Relaxed structures: Zr4CoNi3

In Zr4CoNi3, one Zr atom in 16 (next to 4 Co and 3 Ni) was replaced by Y, Hf or W. All runs used one cell of 32 atoms, in which the atoms and the lattice relaxed.

Zr4CoNi3 (Pmm2), relaxed in r2SCAN:
{"group": "Pmm2", "cell": {"a": 3.248, "b": 4.052, "c": 9.958}, "sites": [["Co", "1a", 0, 0, 0.269], ["Ni", "1b", 0, 0.5, 0.4414], ["Ni", "1c", 0.5, 0, 0.7732], ["Ni", "1d", 0.5, 0.5, 0.9372], ["Zr", "1a", 0, 0, 0.9991], ["Zr", "1b", 0, 0.5, 0.7169], ["Zr", "1c", 0.5, 0, 0.4911], ["Zr", "1d", 0.5, 0.5, 0.2176]]}

Zr4CoNi3 (Pmm2), relaxed in PBEsol:
{"group": "Pmm2", "cell": {"a": 3.242, "b": 4.026, "c": 9.809}, "sites": [["Co", "1a", 0, 0, 0.2694], ["Ni", "1b", 0, 0.5, 0.4407], ["Ni", "1c", 0.5, 0, 0.7734], ["Ni", "1d", 0.5, 0.5, 0.9374], ["Zr", "1a", 0, 0, 0.9998], ["Zr", "1b", 0, 0.5, 0.7161], ["Zr", "1c", 0.5, 0, 0.4918], ["Zr", "1d", 0.5, 0.5, 0.217]]}

Y substituting for Zr (next to 4 Co and 3 Ni) in Zr4CoNi3 (Pmm2), 1 in 16, relaxed in r2SCAN:
{"group": "Fmm2", "cell": {"a": 8.16, "b": 13.093, "c": 19.845}, "sites": [["Co", "16e", 0.2427, 0.1309, 0.7393], ["Ni", "4a", 0, 0, 0.4109], ["Ni", "4a", 0, 0, 0.907], ["Ni", "8b", 0.25, 0.25, 0.4882], ["Ni", "8c", 0, 0.1248, 0.653], ["Ni", "8c", 0, 0.1278, 0.1531], ["Ni", "8c", 0, 0.2452, 0.4066], ["Ni", "8d", 0.2476, 0, 0.9887], ["Y", "4a", 0, 0, 0.2689], ["Zr", "4a", 0, 0, 0.765], ["Zr", "8b", 0.25, 0.25, 0.1287], ["Zr", "8c", 0, 0.1249, 0.5168], ["Zr", "8c", 0, 0.1256, 0.0169], ["Zr", "8c", 0, 0.2497, 0.7659], ["Zr", "8d", 0.2491, 0, 0.1295], ["Zr", "16e", 0.2429, 0.1267, 0.8763]]}

Y substituting for Zr (next to 4 Co and 3 Ni) in Zr4CoNi3 (Pmm2), 1 in 16, relaxed in PBEsol:
{"group": "Fmm2", "cell": {"a": 8.108, "b": 13.085, "c": 19.515}, "sites": [["Co", "16e", 0.2431, 0.1309, 0.739], ["Ni", "4a", 0, 0, 0.4109], ["Ni", "4a", 0, 0, 0.9067], ["Ni", "8b", 0.25, 0.25, 0.488], ["Ni", "8c", 0, 0.1246, 0.6536], ["Ni", "8c", 0, 0.1277, 0.1537], ["Ni", "8c", 0, 0.2456, 0.4065], ["Ni", "8d", 0.2475, 0, 0.9886], ["Y", "4a", 0, 0, 0.2691], ["Zr", "4a", 0, 0, 0.7653], ["Zr", "8b", 0.25, 0.25, 0.1284], ["Zr", "8c", 0, 0.1248, 0.5173], ["Zr", "8c", 0, 0.1255, 0.0172], ["Zr", "8c", 0, 0.2497, 0.7662], ["Zr", "8d", 0.2488, 0, 0.1292], ["Zr", "16e", 0.2435, 0.1266, 0.8758]]}

Hf substituting for Zr (next to 4 Co and 3 Ni) in Zr4CoNi3 (Pmm2), 1 in 16, relaxed in r2SCAN:
{"group": "Fmm2", "cell": {"a": 8.112, "b": 12.975, "c": 19.884}, "sites": [["Co", "16e", 0.2499, 0.1244, 0.2406], ["Hf", "4a", 0, 0, 0.2662], ["Ni", "4a", 0, 0, 0.4059], ["Ni", "4a", 0, 0, 0.9063], ["Ni", "8b", 0.25, 0.25, 0.4883], ["Ni", "8c", 0, 0.1246, 0.1547], ["Ni", "8c", 0, 0.1251, 0.6544], ["Ni", "8c", 0, 0.2494, 0.9063], ["Ni", "8d", 0.2498, 0, 0.4883], ["Zr", "4a", 0, 0, 0.7663], ["Zr", "8b", 0.25, 0.25, 0.1295], ["Zr", "8c", 0, 0.125, 0.5165], ["Zr", "8c", 0, 0.125, 0.0165], ["Zr", "8c", 0, 0.2494, 0.2663], ["Zr", "8d", 0.2495, 0, 0.1297], ["Zr", "16e", 0.249, 0.1248, 0.3751]]}

Hf substituting for Zr (next to 4 Co and 3 Ni) in Zr4CoNi3 (Pmm2), 1 in 16, relaxed in PBEsol:
{"group": "Fmm2", "cell": {"a": 8.059, "b": 12.958, "c": 19.585}, "sites": [["Co", "16e", 0.25, 0.1245, 0.7403], ["Hf", "4a", 0, 0, 0.2666], ["Ni", "4a", 0, 0, 0.4059], ["Ni", "4a", 0, 0, 0.9062], ["Ni", "8b", 0.25, 0.25, 0.4882], ["Ni", "8c", 0, 0.1248, 0.155], ["Ni", "8c", 0, 0.1251, 0.6547], ["Ni", "8c", 0, 0.2495, 0.9062], ["Ni", "8d", 0.2499, 0, 0.4883], ["Zr", "4a", 0, 0, 0.7666], ["Zr", "8b", 0.25, 0.25, 0.1291], ["Zr", "8c", 0, 0.125, 0.517], ["Zr", "8c", 0, 0.125, 0.0169], ["Zr", "8c", 0, 0.2495, 0.2666], ["Zr", "8d", 0.2495, 0, 0.1294], ["Zr", "16e", 0.2491, 0.1248, 0.3748]]}

W substituting for Zr (next to 4 Co and 3 Ni) in Zr4CoNi3 (Pmm2), 1 in 16, relaxed in r2SCAN:
{"group": "Fmm2", "cell": {"a": 8.074, "b": 12.907, "c": 19.867}, "sites": [["Co", "16e", 0.2392, 0.1157, 0.2418], ["Ni", "4a", 0, 0, 0.4016], ["Ni", "4a", 0, 0, 0.9058], ["Ni", "8b", 0.25, 0.25, 0.4889], ["Ni", "8c", 0, 0.1193, 0.1562], ["Ni", "8c", 0, 0.1248, 0.6565], ["Ni", "8c", 0, 0.2458, 0.9055], ["Ni", "8d", 0.2473, 0, 0.487], ["W", "4a", 0, 0, 0.2642], ["Zr", "4a", 0, 0, 0.7673], ["Zr", "8b", 0.25, 0.25, 0.1309], ["Zr", "8c", 0, 0.1247, 0.0162], ["Zr", "8c", 0, 0.126, 0.5158], ["Zr", "8c", 0, 0.2485, 0.2666], ["Zr", "8d", 0.2478, 0, 0.6288], ["Zr", "16e", 0.2446, 0.1241, 0.3745]]}

W substituting for Zr (next to 4 Co and 3 Ni) in Zr4CoNi3 (Pmm2), 1 in 16, relaxed in PBEsol:
{"group": "Fmm2", "cell": {"a": 8.025, "b": 12.873, "c": 19.6}, "sites": [["Co", "16e", 0.2401, 0.1157, 0.2416], ["Ni", "4a", 0, 0, 0.4014], ["Ni", "4a", 0, 0, 0.9059], ["Ni", "8b", 0.25, 0.25, 0.4888], ["Ni", "8c", 0, 0.1192, 0.1563], ["Ni", "8c", 0, 0.1252, 0.6566], ["Ni", "8c", 0, 0.2459, 0.9055], ["Ni", "8d", 0.2472, 0, 0.487], ["W", "4a", 0, 0, 0.2648], ["Zr", "4a", 0, 0, 0.7677], ["Zr", "8b", 0.25, 0.25, 0.1305], ["Zr", "8c", 0, 0.1246, 0.0167], ["Zr", "8c", 0, 0.1261, 0.5162], ["Zr", "8c", 0, 0.2483, 0.2668], ["Zr", "8d", 0.2473, 0, 0.6284], ["Zr", "16e", 0.2448, 0.1241, 0.3742]]}
